Relaxed structures: LuB2C

In LuB2C, one C atom in 8 was replaced by N, S or Ge. All runs used one cell of 32 atoms, in which the atoms and the lattice relaxed.

LuB2C (Pbam), relaxed in r2SCAN:
{"group": "Pbam", "cell": {"a": 6.666, "b": 6.77, "c": 3.574}, "sites": [["B", "4h", 0.0963, 0.9072, 0.5], ["B", "4h", 0.153, 0.4674, 0.5], ["C", "4h", 0.041, 0.6782, 0.5], ["Lu", "4g", 0.1888, 0.1927, 0]]}

LuB2C (Pbam), relaxed in PBEsol:
{"group": "Pbam", "cell": {"a": 6.637, "b": 6.755, "c": 3.517}, "sites": [["B", "4h", 0.0961, 0.9072, 0.5], ["B", "4h", 0.1526, 0.4672, 0.5], ["C", "4h", 0.0411, 0.6786, 0.5], ["Lu", "4g", 0.1885, 0.1922, 0]]}

N substituting for C in LuB2C (Pbam), 1 in 8, relaxed in r2SCAN:
32
Lattice="0 0 7.1836 6.662 -0.005 3.5918 -0.0052 6.7228 3.5918" pbc="T T T"
Lu 1.262 1.296 3.592
Lu 4.589 2.056 3.586
B 4.353 0.226 5.388
B 6.021 0.637 5.388
C 3.043 1.184 5.388
C 6.394 2.189 5.388
B 2.701 2.733 5.388
B 1.027 3.142 5.388
B 5.639 3.579 5.388
B 3.99 3.997 5.388
C 0.268 4.558 5.388
C 3.593 5.528 5.388
B 0.632 6.106 5.388
B 2.296 6.512 5.388
Lu 1.262 1.296 7.184
Lu 4.589 2.056 7.19
Lu 2.081 4.661 7.163
Lu 5.382 5.426 7.203
B 4.345 0.218 8.979
B 6.017 0.59 8.979
C 3.042 1.212 8.979
C 6.403 2.137 8.979
B 2.682 2.764 8.979
B 1.016 3.148 8.979
B 5.644 3.563 8.979
B 3.973 3.979 8.979
N 0.264 4.54 8.979
C 3.611 5.522 8.979
B 0.633 6.068 8.979
B 2.294 6.474 8.979
Lu 2.081 4.661 10.796
Lu 5.382 5.426 10.756

N substituting for C in LuB2C (Pbam), 1 in 8, relaxed in PBEsol:
32
Lattice="0 0 7.0676 6.6368 -0.0054 3.5338 -0.0055 6.7063 3.5338" pbc="T T T"
Lu 1.254 1.291 3.533
Lu 4.57 2.054 3.529
B 4.335 0.226 5.301
B 6 0.635 5.301
C 3.031 1.183 5.301
C 6.369 2.18 5.301
B 2.692 2.727 5.301
B 1.022 3.133 5.301
B 5.62 3.574 5.301
B 3.972 3.985 5.301
C 0.268 4.549 5.301
C 3.579 5.512 5.301
B 0.627 6.092 5.301
B 2.289 6.495 5.301
Lu 2.077 4.647 7.049
Lu 1.254 1.291 7.068
Lu 4.57 2.054 7.072
Lu 5.363 5.414 7.085
B 4.325 0.22 8.834
B 5.995 0.587 8.834
C 3.03 1.212 8.834
C 6.377 2.129 8.834
B 2.674 2.758 8.834
B 1.012 3.143 8.834
B 5.625 3.555 8.834
B 3.959 3.969 8.834
N 0.262 4.528 8.834
C 3.598 5.507 8.834
B 0.627 6.048 8.834
B 2.284 6.457 8.834
Lu 2.077 4.647 10.62
Lu 5.363 5.414 10.584

S substituting for C in LuB2C (Pbam), 1 in 8, relaxed in r2SCAN:
32
Lattice="0 0 7.2557 6.7594 -0.0079 3.6279 -0.0081 6.8088 3.6279" pbc="T T T"
Lu 1.301 1.322 3.637
Lu 4.653 2.057 3.603
Lu 2.139 4.72 3.683
B 4.424 0.24 5.442
B 6.117 0.622 5.442
C 3.12 1.225 5.442
C 6.479 2.187 5.442
B 2.697 2.767 5.442
B 1.013 3.184 5.442
B 5.524 3.471 5.442
B 3.962 4.016 5.442
C 0.269 4.627 5.442
C 3.66 5.585 5.442
B 0.651 6.177 5.442
B 2.342 6.585 5.442
Lu 1.301 1.322 7.247
Lu 2.139 4.72 7.2
Lu 4.653 2.057 7.281
Lu 5.4 5.51 7.319
B 4.444 0.2 9.07
B 6.112 0.672 9.07
C 3.142 1.181 9.07
C 6.46 2.218 9.07
B 2.782 2.724 9.07
B 1.139 2.99 9.07
B 5.708 3.64 9.07
B 4.019 4.037 9.07
S 0.259 4.62 9.07
C 3.636 5.601 9.07
B 0.705 6.409 9.07
B 2.372 6.619 9.07
Lu 5.4 5.51 10.82

S substituting for C in LuB2C (Pbam), 1 in 8, relaxed in PBEsol:
32
Lattice="0 0 7.1246 6.7405 -0.0121 3.5623 -0.0123 6.7879 3.5623" pbc="T T T"
Lu 4.635 2.051 3.539
Lu 1.293 1.313 3.571
Lu 2.133 4.701 3.609
B 4.41 0.236 5.343
B 6.1 0.618 5.343
C 3.11 1.22 5.343
C 6.46 2.178 5.343
B 2.688 2.755 5.343
B 1.008 3.172 5.343
B 5.506 3.464 5.343
B 3.944 4.004 5.343
C 0.267 4.614 5.343
C 3.641 5.567 5.343
B 0.643 6.16 5.343
B 2.331 6.563 5.343
Lu 1.293 1.313 7.116
Lu 4.635 2.051 7.148
Lu 2.133 4.701 7.078
Lu 5.39 5.494 7.18
B 4.426 0.199 8.906
B 6.091 0.663 8.906
C 3.131 1.178 8.906
C 6.441 2.205 8.906
B 2.778 2.718 8.906
B 1.137 2.981 8.906
B 5.693 3.628 8.906
B 4.008 4.023 8.906
S 0.256 4.599 8.906
C 3.625 5.58 8.906
B 0.692 6.38 8.906
B 2.362 6.591 8.906
Lu 5.39 5.494 10.632

Ge substituting for C in LuB2C (Pbam), 1 in 8, relaxed in r2SCAN:
32
Lattice="0 0 7.2554 6.8041 -0.0152 3.6277 -0.0155 6.8866 3.6277" pbc="T T T"
Lu 1.296 1.336 3.635
Lu 4.684 2.076 3.609
Lu 2.176 4.757 3.691
B 4.442 0.237 5.442
B 6.155 0.606 5.442
C 3.157 1.25 5.442
C 6.518 2.175 5.442
B 2.677 2.789 5.442
B 0.991 3.216 5.442
B 5.523 3.487 5.442
B 3.952 4.027 5.442
C 0.271 4.684 5.442
C 3.685 5.633 5.442
B 0.659 6.239 5.442
B 2.365 6.647 5.442
Lu 1.296 1.336 7.249
Lu 2.176 4.757 7.192
Lu 4.684 2.076 7.274
Lu 5.418 5.588 7.33
B 4.491 0.192 9.069
B 6.16 0.716 9.069
C 3.199 1.155 9.069
C 6.467 2.276 9.069
B 2.814 2.689 9.069
B 1.181 2.988 9.069
B 5.737 3.703 9.069
B 4.043 4.084 9.069
Ge 0.257 4.683 9.069
C 3.63 5.665 9.069
B 0.711 6.553 9.069
B 2.383 6.734 9.069
Lu 5.418 5.588 10.808

Ge substituting for C in LuB2C (Pbam), 1 in 8, relaxed in PBEsol:
32
Lattice="0 0 7.1362 6.7792 -0.0195 3.5681 -0.0199 6.8662 3.5681" pbc="T T T"
Lu 4.66 2.071 3.548
Lu 1.291 1.327 3.576
Lu 2.171 4.737 3.629
B 4.422 0.235 5.352
B 6.133 0.601 5.352
C 3.145 1.248 5.352
C 6.493 2.165 5.352
B 2.668 2.778 5.352
B 0.986 3.205 5.352
B 5.499 3.47 5.352
B 3.935 4.018 5.352
C 0.268 4.672 5.352
C 3.669 5.614 5.352
B 0.65 6.222 5.352
B 2.352 6.626 5.352
Lu 1.291 1.327 7.129
Lu 2.171 4.737 7.075
Lu 4.66 2.071 7.156
Lu 5.396 5.572 7.208
B 4.471 0.188 8.92
B 6.133 0.707 8.92
C 3.184 1.154 8.92
C 6.442 2.262 8.92
B 2.806 2.688 8.92
B 1.173 2.972 8.92
B 5.715 3.69 8.92
B 4.024 4.069 8.92
Ge 0.255 4.668 8.92
C 3.615 5.642 8.92
B 0.701 6.534 8.92
B 2.374 6.704 8.92
Lu 5.396 5.572 10.632
